Relaxed structures: CdZn3Te4

In CdZn3Te4, every Zn atom was replaced by Be, Sn or Hg. Each began in the structure of CdZn3Te4, and the atoms and the lattice relaxed within its symmetry.

CdSn3Te4 (P-43m), unstable to distortion according to a learned potential, relaxed in r2SCAN (VASP):
{"group": "P-43m", "cell": {"a": 7.022}, "sites": [["Cd", "1a", 0, 0, 0], ["Sn", "3c", 0, 0.5, 0.5], ["Te", "4e", 0.2363, 0.2363, 0.2363]]}

CdSn3Te4 (P-43m), unstable to distortion according to a learned potential, relaxed in LDA (SIESTA):
{"group": "P-43m", "cell": {"a": 6.885}, "sites": [["Cd", "1a", 0, 0, 0], ["Sn", "3c", 0, 0.5, 0.5], ["Te", "4e", 0.2346, 0.2346, 0.2346]]}

CdSn3Te4 (P-43m), held on the lattice of CdZn3Te4, relaxed in PBEsol (VASP):
{"group": "P-43m", "cell": {"a": 6.175}, "sites": [["Cd", "1a", 0, 0, 0], ["Sn", "3c", 0, 0.5, 0.5], ["Te", "4e", 0.2411, 0.2411, 0.2411]]}
